Relaxed structures: ScInSnAl

In ScInSnAl, a fraction x of the Sn atoms was replaced by Ge. Every composition used one cell of 12 atoms with 3 of these sites, and the atoms and the lattice relaxed.

ScInSnAl (P-1), relaxed in r2SCAN:
{"group": "P-1", "cell": {"a": 4.243, "b": 4.28, "c": 4.698, "alpha": 89.76, "beta": 89.97, "gamma": 89.74}, "sites": [["Al", "1g", 0, 0.5, 0.5], ["In", "1f", 0.5, 0, 0.5], ["Sc", "1a", 0, 0, 0], ["Sn", "1e", 0.5, 0.5, 0]]}

ScInSnAl (P-1), relaxed in PBEsol:
{"group": "P-1", "cell": {"a": 4.214, "b": 4.256, "c": 4.652, "alpha": 89.77, "beta": 89.88, "gamma": 89.68}, "sites": [["Al", "1g", 0, 0.5, 0.5], ["In", "1f", 0.5, 0, 0.5], ["Sc", "1a", 0, 0, 0], ["Sn", "1e", 0.5, 0.5, 0]]}

ScInSnAl (P-1), relaxed in HSE06:
{"group": "P-1", "cell": {"a": 4.25, "b": 4.274, "c": 4.715, "alpha": 89.75, "beta": 89.94, "gamma": 89.8}, "sites": [["Al", "1g", 0, 0.5, 0.5], ["In", "1f", 0.5, 0, 0.5], ["Sc", "1a", 0, 0, 0], ["Sn", "1e", 0.5, 0.5, 0]]}

ScInSnAl (P-1), relaxed in HISS:
{"group": "P-1", "cell": {"a": 4.233, "b": 4.254, "c": 4.71, "alpha": 89.69, "beta": 89.93, "gamma": 89.83}, "sites": [["Al", "1g", 0, 0.5, 0.5], ["In", "1f", 0.5, 0, 0.5], ["Sc", "1a", 0, 0, 0], ["Sn", "1e", 0.5, 0.5, 0]]}

Sc3In3Sn2GeAl3 (P-1), relaxed in PBEsol:
{"group": "P-1", "cell": {"a": 5.907, "b": 6.242, "c": 7.479, "alpha": 85.13, "beta": 89.8, "gamma": 61.99}, "sites": [["Al", "1h", 0.5, 0.5, 0.5], ["Al", "2i", 0.1675, 0.1676, 0.8286], ["Ge", "1f", 0.5, 0, 0.5], ["In", "1g", 0, 0.5, 0.5], ["In", "2i", 0.3416, 0.8297, 0.1721], ["Sc", "1b", 0, 0, 0.5], ["Sc", "2i", 0.3413, 0.3232, 0.1775], ["Sn", "2i", 0.1613, 0.6724, 0.8403]]}

Sc3In3Sn2GeAl3 (P-1), relaxed in HSE06:
{"group": "P-1", "cell": {"a": 5.948, "b": 6.304, "c": 7.547, "alpha": 84.94, "beta": 89.99, "gamma": 62.04}, "sites": [["Al", "1h", 0.5, 0.5, 0.5], ["Al", "2i", 0.1666, 0.1685, 0.8292], ["Ge", "1f", 0.5, 0, 0.5], ["In", "1g", 0, 0.5, 0.5], ["In", "2i", 0.3431, 0.8287, 0.1722], ["Sc", "1b", 0, 0, 0.5], ["Sc", "2i", 0.3415, 0.3231, 0.1779], ["Sn", "2i", 0.1601, 0.6744, 0.8408]]}

Sc3In3Sn2GeAl3 (P-1), relaxed in HISS:
{"group": "P-1", "cell": {"a": 5.925, "b": 6.283, "c": 7.526, "alpha": 95.16, "beta": 90.01, "gamma": 117.9}, "sites": [["Al", "1c", 0, 0.5, 0], ["Al", "2i", 0.3335, 0.1691, 0.6706], ["Ge", "1a", 0, 0, 0], ["In", "1e", 0.5, 0.5, 0], ["In", "2i", 0.1564, 0.8282, 0.3279], ["Sc", "1d", 0.5, 0, 0], ["Sc", "2i", 0.1588, 0.3231, 0.3221], ["Sn", "2i", 0.3403, 0.6756, 0.6588]]}

Sc3In3SnGe2Al3 (P-1), relaxed in PBEsol:
{"group": "P-1", "cell": {"a": 5.832, "b": 6.184, "c": 7.399, "alpha": 84.66, "beta": 89.97, "gamma": 62.01}, "sites": [["Al", "1a", 0, 0, 0], ["Al", "2i", 0.3329, 0.3337, 0.6644], ["Ge", "2i", 0.3279, 0.8409, 0.6724], ["In", "1d", 0.5, 0, 0], ["In", "2i", 0.1746, 0.6633, 0.338], ["Sc", "1e", 0.5, 0.5, 0], ["Sc", "2i", 0.1734, 0.1574, 0.3426], ["Sn", "1c", 0, 0.5, 0]]}

ScInGeAl (P-1), relaxed in r2SCAN:
{"group": "P-1", "cell": {"a": 4.076, "b": 4.085, "c": 4.624, "alpha": 90.08, "beta": 90.27, "gamma": 90.08}, "sites": [["Al", "1f", 0.5, 0, 0.5], ["Ge", "1e", 0.5, 0.5, 0], ["In", "1g", 0, 0.5, 0.5], ["Sc", "1a", 0, 0, 0]]}

ScInGeAl (P-1), relaxed in PBEsol:
{"group": "P-1", "cell": {"a": 4.055, "b": 4.059, "c": 4.581, "alpha": 90.13, "beta": 90.25, "gamma": 90.07}, "sites": [["Al", "1f", 0.5, 0, 0.5], ["Ge", "1e", 0.5, 0.5, 0], ["In", "1g", 0, 0.5, 0.5], ["Sc", "1a", 0, 0, 0]]}

ScInGeAl (P-1), relaxed in HSE06:
{"group": "P-1", "cell": {"a": 4.079, "b": 4.094, "c": 4.631, "alpha": 90.08, "beta": 90.3, "gamma": 90.09}, "sites": [["Al", "1f", 0.5, 0, 0.5], ["Ge", "1e", 0.5, 0.5, 0], ["In", "1g", 0, 0.5, 0.5], ["Sc", "1a", 0, 0, 0]]}

ScInGeAl (P-1), relaxed in HISS:
{"group": "P-1", "cell": {"a": 4.063, "b": 4.078, "c": 4.623, "alpha": 90.05, "beta": 90.29, "gamma": 90.13}, "sites": [["Al", "1f", 0.5, 0, 0.5], ["Ge", "1e", 0.5, 0.5, 0], ["In", "1g", 0, 0.5, 0.5], ["Sc", "1a", 0, 0, 0]]}
